Relaxed structures: GeSi9

One point defect at a time was put into GeSi9: Si vacancy (site 9 of 9); Cu interstitial. The perfect cell has 30 atoms. Its lattice was held, and the atoms relaxed.

GeSi9 (Cm), relaxed in PBEsol (VASP):
{"group": "Cm", "cell": {"a": 6.684, "b": 3.859, "c": 15.895, "beta": 98.06}, "sites": [["Ge", "2a", 0.15, 0.5, 0.9499], ["Si", "2a", 0, 0.5, 0.5001], ["Si", "2a", 0.0505, 0, 0.1516], ["Si", "2a", 0.1003, 0, 0.3011], ["Si", "2a", 0.2008, 0.5, 0.1024], ["Si", "2a", 0.2495, 0, 0.7484], ["Si", "2a", 0.2992, 0, 0.8975], ["Si", "2a", 0.3498, 0.5, 0.5495], ["Si", "2a", 0.3998, 0.5, 0.699], ["Si", "2a", 0.4501, 0, 0.3506]]}

A neutral Si vacancy (site 9 of 9) in GeSi9 (Cm), 30-atom cell, spin-polarized, relaxed in PBEsol (VASP):
29
Lattice="0 -6.6843 0 5.7888 -3.3421 0 1.9296 1.114 15.7382" pbc="T T T"
Si 1.932 -5.604 1.509
Si 5.814 -5.556 1.515
Si 3.831 -2.209 1.509
Si 3.866 -6.68 2.329
Si 1.931 -3.355 2.312
Si 5.779 -3.335 2.312
Si 3.87 -6.678 4.725
Si 1.934 -3.351 4.705
Si 5.783 -3.334 4.705
Si 5.799 -7.802 5.524
Si 3.861 -4.446 5.524
Si 1.926 -1.116 5.5
Si 5.804 -7.803 7.915
Si 3.863 -4.44 7.915
Si 1.922 -1.118 7.897
Si 1.956 -5.586 8.709
Si 5.771 -5.58 8.711
Si 3.859 -2.197 8.709
Si 1.964 -5.593 11.106
Si 5.757 -5.588 11.106
Si 3.856 -2.187 11.106
Si 1.929 -3.345 11.823
Si 5.786 -3.341 11.823
Si 3.859 -6.684 12.052
Si 1.934 -3.355 14.168
Si 5.78 -3.331 14.168
Ge 5.524 -7.635 14.788
Ge 3.868 -4.768 14.788
Ge 2.157 -0.983 14.798

A neutral Cu interstitial in GeSi9 (Cm), 30-atom cell, relaxed in PBEsol (VASP):
31
Lattice="0 -6.6843 0 5.7888 -3.3421 0 1.9296 1.114 15.7382" pbc="T T T"
Cu 3.859 -4.456 0.887
Si 1.873 -5.603 1.641
Si 5.85 -5.604 1.63
Si 3.86 -2.158 1.63
Si 3.864 -6.626 2.406
Si 1.983 -3.367 2.406
Si 5.741 -3.37 2.4
Si 5.782 -3.346 4.749
Si 3.86 -6.673 4.753
Si 1.94 -3.347 4.753
Si 5.791 -7.798 5.501
Si 3.862 -4.455 5.527
Si 1.931 -1.112 5.501
Si 5.789 -7.798 7.853
Si 3.862 -4.455 7.876
Si 1.93 -1.114 7.853
Si 1.926 -5.573 8.631
Si 5.793 -5.57 8.633
Si 3.861 -2.225 8.633
Si 1.928 -5.571 10.986
Si 5.79 -5.575 10.985
Si 3.855 -2.225 10.985
Si 5.785 -3.345 11.749
Si 3.858 -6.683 11.763
Si 1.93 -3.344 11.763
Si 3.855 -6.683 14.103
Si 1.928 -3.347 14.103
Si 5.784 -3.345 14.107
Ge 5.784 -7.777 14.943
Ge 1.946 -1.129 14.943
Ge 3.836 -4.47 14.952
